Crystal record: C12Cl8N4S2 (C2/m)

C12Cl8N4S2 was modelled from C12H8N4O2 (C2/m) by replacing H by Cl, then replacing O by S.

How was it computed?
We optimised the atoms and lattice with plane-wave r2SCAN+D3(BJ) in our DFT code, keeping the symmetry. For comparison we relaxed it with the hybrid HSE06+D3(BJ) (our DFT code).

Computing times, on virtual CPUs of a shared AMD EPYC server
Method | k-points | One run
r2SCAN+D3(BJ) (our DFT code) | 4×4×2 | 90 s on 1 CPU
r2SCAN+D4 (our DFT code) | 4×4×2 | 45 s on 1 CPU
r2SCANh (VASP) | 2×2×1 | not given
HSE06+D3(BJ) (our DFT code) | 3×3×2 | 1.8 min on 2 CPUs
One run is the wall time to compute the 26-atom cell from scratch, at fixed geometry with those k-points, plus any analysis of its bands, orbitals and charges, which differs between methods. Semilocal runs correct the energies, forces and stresses of HSE06+D3(BJ) (our DFT code) for a coarse k-mesh, and a single run's time leaves them out.

A machine-learned potential finds that this structure, once disturbed, distorts and gains at least 86 meV per atom. The formation energy's elemental references include diamond-cubic C and the S8 molecule. HSE06+D3(BJ) (our DFT code): In tests on layered crystals, this functional made a layer's own lattice about 1% too small, and put the layers about 3% too close. The HSE06+D3(BJ) k-mesh is coarse, which can put its gap about 0.05 eV off.

Where are the atoms?
data_C12Cl8N4S2
_symmetry_space_group_name_H-M 'C2/m'
_symmetry_Int_Tables_number 12
_cell_length_a 9.965
_cell_length_b 6.614
_cell_length_c 13.189
_cell_angle_alpha 90
_cell_angle_beta 91.48
_cell_angle_gamma 90
loop_
_atom_site_label
_atom_site_fract_x
_atom_site_fract_y
_atom_site_fract_z
Cl1 0.1892 0 0.5228
Cl2 0.0353 0 0.7585
Cl3 0.1736 0 0.0355
Cl4 0.4752 0 0.1163
C1 0.5618 0 0.4057
C2 0.4157 0 0.4035
C3 0.3575 0 0.498
C4 0.1353 0 0.242
C5 0.2207 0 0.1598
C6 0.3499 0 0.2011
N1 0.3369 0 0.3089
N2 0.2035 0 0.3273
S1 0.6413 0 0.2986

What is known of its stability?
At 0 K, rVV10 in our DFT code finds it unstable, with imaginary vibration at the zone centre (down to 79i cm⁻¹). In r2SCAN+D3(BJ) it is unstable against its elements.

What does the calculation predict?
Band gap (eV): r2SCAN+D3(BJ) gives 0.20, HSE06+D3(BJ) gives 1.03
Formation energy (eV/atom): r2SCAN+D3(BJ) gives 0.228, HSE06+D3(BJ) gives 0.270
Volume per atom (Å³): r2SCAN+D3(BJ) gives 16.71, HSE06+D3(BJ) gives 16.98
Harmonic-mean electron mass (m_e): HSE06+D3(BJ) gives 2.967

The r2SCAN+D3(BJ) gap is so narrow that the bands may be crossed or inverted.